Relaxed structures: ScTaAl4

In ScTaAl4, every Sc atom was replaced by Y or Zr. Each began in the structure of ScTaAl4, and the atoms and the lattice relaxed within its symmetry.

ScTaAl4 (F-43m), relaxed in BEEF-vdW (VASP):
{"group": "F-43m", "cell": {"a": 7.375}, "sites": [["Al", "16e", 0.1247, 0.1247, 0.6247], ["Sc", "4a", 0, 0, 0], ["Ta", "4c", 0.25, 0.25, 0.25]]}

ScTaAl4 (F-43m), relaxed in SCAN (VASP):
{"group": "F-43m", "cell": {"a": 7.336}, "sites": [["Al", "16e", 0.1246, 0.1246, 0.6246], ["Sc", "4a", 0, 0, 0], ["Ta", "4c", 0.25, 0.25, 0.25]]}

YTaAl4 (F-43m), relaxed in PBEsol (our DFT code):
{"group": "F-43m", "cell": {"a": 7.48}, "sites": [["Al", "16e", 0.1243, 0.1243, 0.6243], ["Ta", "4c", 0.25, 0.25, 0.25], ["Y", "4a", 0, 0, 0]]}

YTaAl4 (F-43m), relaxed in BEEF-vdW (VASP):
{"group": "F-43m", "cell": {"a": 7.533}, "sites": [["Al", "16e", 0.1243, 0.1243, 0.6243], ["Ta", "4c", 0.25, 0.25, 0.25], ["Y", "4a", 0, 0, 0]]}

YTaAl4 (F-43m), relaxed in SCAN (VASP):
{"group": "F-43m", "cell": {"a": 7.5}, "sites": [["Al", "16e", 0.1242, 0.1242, 0.6242], ["Ta", "4c", 0.25, 0.25, 0.25], ["Y", "4a", 0, 0, 0]]}

ZrTaAl4 (F-43m), relaxed in BEEF-vdW (VASP):
{"group": "F-43m", "cell": {"a": 7.371}, "sites": [["Al", "16e", 0.1249, 0.1249, 0.6249], ["Ta", "4c", 0.25, 0.25, 0.25], ["Zr", "4a", 0, 0, 0]]}

YTaAl4 (F-43m), held on the lattice of ScTaAl4, relaxed in r2SCAN (our DFT code):
{"group": "F-43m", "cell": {"a": 7.35}, "sites": [["Al", "16e", 0.1243, 0.1243, 0.6243], ["Ta", "4c", 0.25, 0.25, 0.25], ["Y", "4a", 0, 0, 0]]}

YTaAl4 (F-43m), held on the lattice of ScTaAl4, relaxed in PBEsol (our DFT code):
{"group": "F-43m", "cell": {"a": 7.328}, "sites": [["Al", "16e", 0.1244, 0.1244, 0.6244], ["Ta", "4c", 0.25, 0.25, 0.25], ["Y", "4a", 0, 0, 0]]}

YTaAl4 (F-43m), held on the lattice of ScTaAl4, relaxed in BEEF-vdW (VASP):
{"group": "F-43m", "cell": {"a": 7.375}, "sites": [["Al", "16e", 0.1244, 0.1244, 0.6244], ["Ta", "4c", 0.25, 0.25, 0.25], ["Y", "4a", 0, 0, 0]]}

YTaAl4 (F-43m), held on the lattice of ScTaAl4, relaxed in SCAN (VASP):
{"group": "F-43m", "cell": {"a": 7.336}, "sites": [["Al", "16e", 0.1243, 0.1243, 0.6243], ["Ta", "4c", 0.25, 0.25, 0.25], ["Y", "4a", 0, 0, 0]]}
